Orthorhombic TmCoGe from first principles

The starting structure is Materials Project mp-1101079.

Method
VASP relaxed the atoms and the lattice in PBE, with PBE PAW potentials (Co, Ge_d, Tm_3), a 520 eV cutoff, Gaussian smearing of 0.1 eV and 4×6×4 k-points along the computed cell's own vectors. The spins are collinear and spin–orbit coupling is left out, so no moment has an orbital part. An atom's moment is the part within a sphere round it, so the atoms' moments needn't add up to the cell's.

Computing times, on virtual CPUs of a shared Intel Xeon server
Method | k-points | Work | Runs | Total CPU time
PBE (VASP) | 4×6×4 | 1 cell of 12 atoms, relaxed | 5 | 5.1 h
A total includes any relaxation, mostly from another method's geometry, and further runs for band edges, spin states, other properties or references, whose cells and meshes can differ.

The 4f electrons of Tm are frozen in the core, as in Tm³⁺, so no computed moment includes theirs. By Hund's rules the free ion has 7 μB, from spin and orbit together, and a crystal's field can lower that. The PBE formation energy is against the pure elements, each relaxed by the same method, and has no fitted corrections. In a test on known compounds, such values lay typically 0.05 eV per atom from measured enthalpies, and over 0.18 in one case of ten. It doesn't show whether the crystal is stable against other compounds.

Structure
The crystal is orthorhombic, Pnma (No. 62), with a = 6.798 Å, b = 4.200 Å, c = 7.134 Å. These and the sites are of the conventional cell, and the computed one has 12 atoms.

Element | Site | Position | Spin moment in PBE, without the 4f electrons of Tm (μB)
Co | 4c | 0.3451, 1/4, 0.0652 | 0.00
Ge | 4c | 0.2043, 1/4, 0.3969 | 0.00
Tm | 4c | 0.0098, 1/4, 0.8023 | 0.00

Results
Property | Method and value
Net spin moment of the 12-atom cell, without the 4f electrons of Tm | PBE gives 0.00 μB
Formation energy | PBE gives −0.682 eV/atom
Volume | PBE gives 16.97 Å³ per atom

In PBE the state given has no atom with a moment of 0.1 μB or more, and no gap or one of under 0.1 eV. Its spins started with sizes of 2.5 μB on Co. The crystal was first relaxed from a start with parallel spins, and two other patterns of signs were then tried at that geometry. Both ended with much the same moments as the first. An order that wasn't tried may lie lower. The relaxation kept the symmetry of the atoms and their starting spins. Any distortions of under 0.02 Å were then averaged out.